Computed properties of GaB4Sb3P2 (R3m)

GaB4Sb3P2 was built from AlB4N3P2 (R3m; itself made from BN by substitution) by replacing Al by Ga, then replacing N by Sb.

Method
Structure relaxed by r2SCAN in the program VASP. Relaxed separately: PBEsol (VASP) and the machine-learned potential PET-OMat-S.

Computing times, on virtual CPUs of a shared Intel Xeon server
Method | k-points | One run
r2SCAN (VASP) | 11×11×11 | 5.8 min on 8 CPUs
PBEsol (VASP) | 11×11×11 | 8.3 min on 2 CPUs
SCAN (VASP) | 11×11×11 | 14 min on 4 CPUs
mTASK (VASP) | 11×11×11 | 4.9 min on 4 CPUs
HSE06 (VASP) | 10×10×10 | 3.9 h on 16 CPUs
PET-OMat-S | n/a | under 1 s on 1 CPU
One run is the wall time to compute the 10-atom cell from scratch, at fixed geometry with those k-points, plus any analysis of its bands, orbitals and charges, which differs between methods. HSE06 (VASP) takes its exact exchange from every second k-point along each axis.

An atom moved by 1.5 Å as the cell relaxed, so its bonds may not be those that it was built with. The cell's proportions changed by 28% as it relaxed. A machine-learned potential finds that this structure, once disturbed, distorts and gains at least 20 meV per atom. The formation energy's elemental references include orthorhombic P. The density of states is a broadened average over interpolated bands, and can be 20% or more from the value at the Fermi level itself.

Properties
Property | Method and value
Formation energy (eV/atom) | r2SCAN gives 0.174, PBEsol gives 0.189, PET-OMat-S gives 0.195
Volume per atom (Å³) | r2SCAN gives 17.93, PBEsol gives 17.23, PET-OMat-S gives 17.87
Density of states at E_F (states/eV per atom) | r2SCAN gives 0.19, PBEsol gives 0.21

It has no band gap in r2SCAN, and the states at the Fermi level are mainly Sb p, B p and Ga p. It has none in HSE06 either.

Stability
At 0 K, PET-OMat-S finds almost no stiffness against one strain. In r2SCAN it is unstable against its elements.

Structure
The crystal is trigonal, R3m (No. 160, hexagonal axes), with a = 3.384 Å, c = 54.225 Å. Its sites are B 3a (0, 0, 0.9778), 3a (0, 0, 0.8250), 3a (0, 0, 0.2058), 3a (0, 0, 0.5862); Sb 3a (0, 0, 0.3305), 3a (0, 0, 0.7820), 3a (0, 0, 0.9371); Ga 3a (0, 0, 0.3854); P 3a (0, 0, 0.1694), 3a (0, 0, 0.5508).